Relaxed structures: In5Se8

One point defect at a time was put into In5Se8: Se vacancy (3-fold site); In-on-Se antisite (3-fold site). The perfect cell has 26 atoms. Its lattice was held, and the atoms relaxed.

In5Se8 (I-4m2), relaxed in r2SCAN:
{"group": "I-4m2", "cell": {"a": 7.735, "c": 11.946}, "sites": [["In", "2a", 0, 0, 0], ["In", "8i", 0, 0.2422, 0.3972], ["Se", "8i", 0, 0.2504, 0.6228], ["Se", "8i", 0, 0.2619, 0.1395]]}

In5Se8 (I-4m2), relaxed in PBEsol:
{"group": "I-4m2", "cell": {"a": 7.646, "c": 11.879}, "sites": [["In", "2a", 0, 0, 0], ["In", "8i", 0, 0.2418, 0.398], ["Se", "8i", 0, 0.2548, 0.6237], ["Se", "8i", 0, 0.2608, 0.1423]]}

A neutral Se vacancy (3-fold site) in In5Se8 (I-4m2), 26-atom cell, relaxed in r2SCAN:
25
Lattice="-5.4695 0 -5.4695 -5.4695 0 5.4695 0 11.9458 0" pbc="T T T"
Se -4.228 10.296 -4.228
In -6.652 4.702 -4.097
In -4.125 7.137 -4.125
Se -6.795 7.381 -4.054
Se -3.98 4.479 -3.98
In -4.145 10.65 -1.61
Se -1.457 10.265 -1.457
Se -4.101 1.346 -1.376
Se -6.875 4.253 -1.406
Se -3.959 7.69 -1.401
In -6.791 1.143 -1.322
Se -1.29 4.412 -1.29
Se -9.523 7.381 -1.325
In -9.566 4.702 -1.183
In -1.245 7.073 -1.245
Se -6.715 10.358 -1.245
In -0.125 0.158 -0.125
In -5.543 6.069 -0.074
In -4.262 1.881 1.207
In -7.08 10.65 1.325
Se -6.846 1.346 1.369
Se -4.025 4.505 1.445
Se -1.518 1.643 1.464
Se -6.871 7.69 1.511
Se -4.006 1.643 3.952

A neutral Se vacancy (3-fold site) in In5Se8 (I-4m2), 26-atom cell, relaxed in PBEsol:
25
Lattice="-5.4067 0 -5.4067 -5.4067 0 5.4067 0 11.8792 0" pbc="T T T"
Se -4.206 10.201 -4.206
In -4.055 7.082 -4.055
In -6.555 4.663 -4.035
Se -6.717 7.335 -3.971
Se -3.889 4.435 -3.889
In -4.093 10.606 -1.603
Se -4.057 1.361 -1.413
Se -6.78 4.187 -1.373
Se -3.898 7.677 -1.369
Se -1.432 10.174 -1.432
In -6.737 1.098 -1.33
Se -1.282 4.367 -1.282
Se -9.378 7.335 -1.31
In -1.217 7.018 -1.217
Se -6.652 10.267 -1.245
In -9.442 4.663 -1.148
In -0.131 0.168 -0.131
In -5.488 6.044 -0.081
In -4.248 1.9 1.159
Se -6.82 1.361 1.35
In -7.009 10.606 1.313
Se -1.518 1.676 1.43
Se -3.971 4.501 1.436
Se -6.776 7.677 1.509
Se -3.977 1.676 3.889

A neutral In-on-Se antisite (3-fold site) in In5Se8 (I-4m2), 26-atom cell, relaxed in r2SCAN:
26
Lattice="-5.4695 0 -5.4695 -5.4695 0 5.4695 0 11.9458 0" pbc="T T T"
In -6.731 4.658 -4.171
In -4.154 7.369 -4.154
Se -4.06 4.681 -4.06
Se -4.129 10.332 -4.129
Se -6.941 4.259 -1.471
In -4.173 10.613 -1.452
Se -4.114 1.332 -1.378
Se -1.37 4.567 -1.37
Se -4.045 7.739 -1.417
Se -1.438 10.265 -1.438
Se -6.866 10.452 -1.397
In -6.813 1.252 -1.344
In -9.64 4.658 -1.261
In -1.324 7.24 -1.324
In -0.083 0.113 -0.083
In -5.593 6.037 -0.124
In -4.265 1.85 1.205
In -6.922 10.613 1.296
Se -6.848 1.332 1.356
Se -1.51 1.69 1.425
Se -4.061 4.502 1.408
Se -1.398 7.437 1.37
Se -6.886 7.739 1.425
In -3.352 9.463 2.118
Se -4.045 1.69 3.96
Se -4.1 7.437 4.072

A neutral In-on-Se antisite (3-fold site) in In5Se8 (I-4m2), 26-atom cell, relaxed in PBEsol:
26
Lattice="-5.4067 0 -5.4067 -5.4067 0 5.4067 0 11.8792 0" pbc="T T T"
In -6.643 4.64 -4.117
In -4.11 7.37 -4.11
Se -4.058 10.268 -4.058
Se -3.982 4.687 -3.982
Se -4.055 1.325 -1.394
Se -6.854 4.189 -1.447
Se -1.368 4.524 -1.368
Se -3.993 7.714 -1.384
Se -1.404 10.169 -1.404
Se -6.827 10.361 -1.42
In -4.13 10.552 -1.381
In -6.747 1.194 -1.34
In -1.296 7.185 -1.296
In -9.524 4.64 -1.236
In -0.073 0.1 -0.073
In -5.546 6.003 -0.139
In -4.232 1.853 1.174
In -6.788 10.552 1.277
Se -6.801 1.325 1.351
Se -1.492 1.705 1.399
Se -4.013 4.489 1.393
Se -1.405 7.404 1.386
Se -6.791 7.714 1.413
In -3.379 9.423 2.027
Se -4.008 1.705 3.914
Se -4.021 7.404 4.002
